Relaxed structures: Zn2STe

One point defect at a time was put into Zn2STe: S vacancy; Te vacancy. The perfect cell has 28 atoms. Its lattice was held, and the atoms relaxed.

A neutral S vacancy in Zn2STe (R3m), 28-atom cell, relaxed in PBEsol (Quantum ESPRESSO):
27
Lattice="6.0655 1.1673 6.6174 2.0218 5.8365 -6.6174 -4.0437 4.6692 6.6174" pbc="T T T"
Te 2.032 3.486 -2.765
Te 4.039 7.068 -2.562
Te -0.082 6.963 -2.483
Zn 2.026 5.795 -1.607
S 0.03 2.248 0.762
S 2.121 5.798 0.751
S 6.064 5.865 0.823
S 0.036 9.322 0.77
Zn -2.012 7.841 1.102
Zn 2.01 1.084 1.432
Zn 1.96 8.12 1.492
Zn 6.043 8.138 1.522
Zn 0.558 4.333 1.591
Zn 4.126 4.799 1.651
Te -0.003 4.743 4.063
Te 2.097 8.166 4.129
Te 4.035 4.987 4.341
Zn 6.068 3.612 5.04
Zn -1.981 3.477 5.079
Zn 2.049 3.572 5.11
Zn -0.021 7.129 5.101
Zn 1.965 10.518 5.137
Zn 4.027 7.397 5.824
S 1.955 3.434 7.429
S -0.093 7.068 7.438
Zn 1.443 5.541 8.238
Te 2.01 5.875 10.726

A neutral Te vacancy in Zn2STe (R3m), 28-atom cell, relaxed in PBEsol (Quantum ESPRESSO):
{"group": "R3", "cell": {"a": 10.699, "c": 19.852}, "sites": [["S", "3a", 0, 0, 0.4789], ["S", "9b", 0.0489, 0.8113, 0.1496], ["S", "9b", 0.1498, 0.4343, 0.4815], ["Te", "9b", 0.0719, 0.8145, 0.6453], ["Te", "9b", 0.1388, 0.4053, 0.9811], ["Zn", "3a", 0, 0, 0.1422], ["Zn", "3a", 0, 0, 0.5965], ["Zn", "9b", 0.0495, 0.8142, 0.7774], ["Zn", "9b", 0.0642, 0.8168, 0.2687], ["Zn", "9b", 0.1368, 0.4269, 0.1144], ["Zn", "9b", 0.1601, 0.0299, 0.9315]]}
